Relaxed structures: Cu2HgSnS2Te2

One point defect at a time was put into Cu2HgSnS2Te2: Hg vacancy; Cu interstitial. The perfect cell has 32 atoms. Its lattice was held, and the atoms relaxed.

Cu2HgSnS2Te2 (C2), relaxed in PBEsol:
{"group": "C2", "cell": {"a": 12.885, "b": 5.84, "c": 5.879, "beta": 116.09}, "sites": [["Cu", "4c", 0.25, 0.9984, 0.3036], ["Hg", "2a", 0, 0.4834, 0], ["S", "4c", 0.1399, 0.2512, 0.3917], ["Sn", "2b", 0, 0.038, 0.5], ["Te", "4c", 0.1488, 0.7599, 0.8917]]}

A neutral Hg vacancy in Cu2HgSnS2Te2 (C2), 32-atom cell, relaxed in r2SCAN:
{"group": "C2", "cell": {"a": 11.847, "b": 11.805, "c": 12.988, "beta": 116.01}, "sites": [["Cu", "4c", 0.1452, 0.7553, 0.742], ["Cu", "4c", 0.1465, 0.9945, 0.26], ["Cu", "4c", 0.1531, 0.4995, 0.2517], ["Cu", "4c", 0.1554, 0.2477, 0.7458], ["Hg", "2a", 0, 0.2555, 0], ["Hg", "2a", 0, 0.7547, 0], ["Hg", "2b", 0, 0.5076, 0.5], ["S", "4c", 0.1943, 0.1201, 0.635], ["S", "4c", 0.1946, 0.8756, 0.1435], ["S", "4c", 0.1974, 0.3762, 0.1367], ["S", "4c", 0.199, 0.6255, 0.6355], ["Sn", "4c", 0.2445, 0.7317, 0.4899], ["Sn", "4c", 0.2491, 0.9825, 0.0037], ["Te", "4c", 0.0495, 0.8807, 0.3747], ["Te", "4c", 0.0546, 0.6217, 0.8488], ["Te", "4c", 0.0562, 0.1199, 0.8515], ["Te", "4c", 0.0567, 0.3654, 0.3551]]}

A neutral Hg vacancy in Cu2HgSnS2Te2 (C2), 32-atom cell, relaxed in PBEsol:
{"group": "C2", "cell": {"a": 11.758, "b": 11.681, "c": 12.885, "beta": 116.09}, "sites": [["Cu", "4c", 0.1456, 0.9952, 0.2606], ["Cu", "4c", 0.1461, 0.7551, 0.7418], ["Cu", "4c", 0.1525, 0.4995, 0.2513], ["Cu", "4c", 0.1564, 0.2473, 0.7455], ["Hg", "2a", 0, 0.2569, 0], ["Hg", "2a", 0, 0.7559, 0], ["Hg", "2b", 0, 0.5087, 0.5], ["S", "4c", 0.192, 0.1173, 0.6351], ["S", "4c", 0.193, 0.8745, 0.1467], ["S", "4c", 0.197, 0.375, 0.1388], ["S", "4c", 0.1988, 0.6244, 0.637], ["Sn", "4c", 0.2443, 0.7316, 0.4895], ["Sn", "4c", 0.2488, 0.9816, 0.0043], ["Te", "4c", 0.0468, 0.883, 0.3755], ["Te", "4c", 0.0531, 0.6229, 0.8468], ["Te", "4c", 0.0547, 0.3658, 0.353], ["Te", "4c", 0.055, 0.1214, 0.8496]]}

A neutral Cu interstitial in Cu2HgSnS2Te2 (C2), 32-atom cell, relaxed in r2SCAN:
33
Lattice="-2.6121 5.9026 5.3163 -2.6121 -5.9026 5.3163 12.9877 0 0.0362" pbc="T T T"
Cu 2.436 -0.046 1.7
S 7.236 -1.531 2.103
S 0.723 1.402 2.138
Cu 6.098 0.457 2.201
Sn 5.156 -2.784 2.669
Sn 11.66 0.117 2.696
S 3.088 -1.545 3.284
S 9.626 1.409 3.28
Cu 1.419 -3.017 3.727
Cu 7.961 -0.073 3.786
Cu 1.227 2.844 3.813
Te 6.081 -4.416 4.734
Te -0.409 -1.47 4.741
Te 6.061 1.514 4.709
Te -0.504 4.486 4.81
Hg -2.593 -3.091 5.371
Hg 3.889 -0.128 5.363
Hg 10.31 2.828 5.375
Te 8.195 -1.474 5.949
Te 8.131 4.5 5.88
Te 1.637 1.44 5.958
Te 1.656 -4.343 6.065
Cu -0.278 -0.032 6.915
Cu 6.373 -3.059 6.953
Cu 6.413 2.965 6.984
S 4.82 -1.48 7.369
S -1.916 1.459 7.428
Sn 9.035 0.169 8.036
Sn 2.561 -2.492 8.058
S 0.169 -1.539 8.528
S 7.005 1.484 8.583
Cu 5.326 0.007 8.976
Hg 1.163 -0.017 10.202

A neutral Cu interstitial in Cu2HgSnS2Te2 (C2), 32-atom cell, relaxed in PBEsol:
33
Lattice="-2.5958 5.8404 5.2746 -2.5958 -5.8404 5.2746 12.8849 0 0.0252" pbc="T T T"
Cu 2.408 -0.051 1.671
S 7.21 -1.483 2.052
S 0.739 1.4 2.097
Cu 6.027 0.482 2.212
Sn 5.109 -2.73 2.639
Sn 11.565 0.127 2.669
S 3.019 -1.512 3.26
S 9.519 1.409 3.268
Cu 1.402 -2.998 3.694
Cu 7.894 -0.08 3.744
Cu 1.233 2.794 3.773
Te 6.047 -4.372 4.701
Te -0.396 -1.471 4.722
Te 6.019 1.504 4.69
Te -0.469 4.43 4.766
Hg -2.595 -3.052 5.326
Hg 3.842 -0.131 5.292
Hg 10.244 2.8 5.327
Te 8.063 4.451 5.799
Te 8.082 -1.471 5.883
Te 1.601 1.41 5.899
Te 1.621 -4.315 5.982
Cu 6.29 -3.044 6.902
Cu -0.269 -0.05 6.874
Cu 6.361 2.956 6.926
S 4.772 -1.453 7.296
S -1.87 1.446 7.354
Sn 2.536 -2.483 7.974
Sn 8.953 0.183 7.953
S 0.177 -1.532 8.477
S 6.912 1.491 8.511
Cu 5.273 0.012 8.89
Hg 1.183 -0.062 10.176
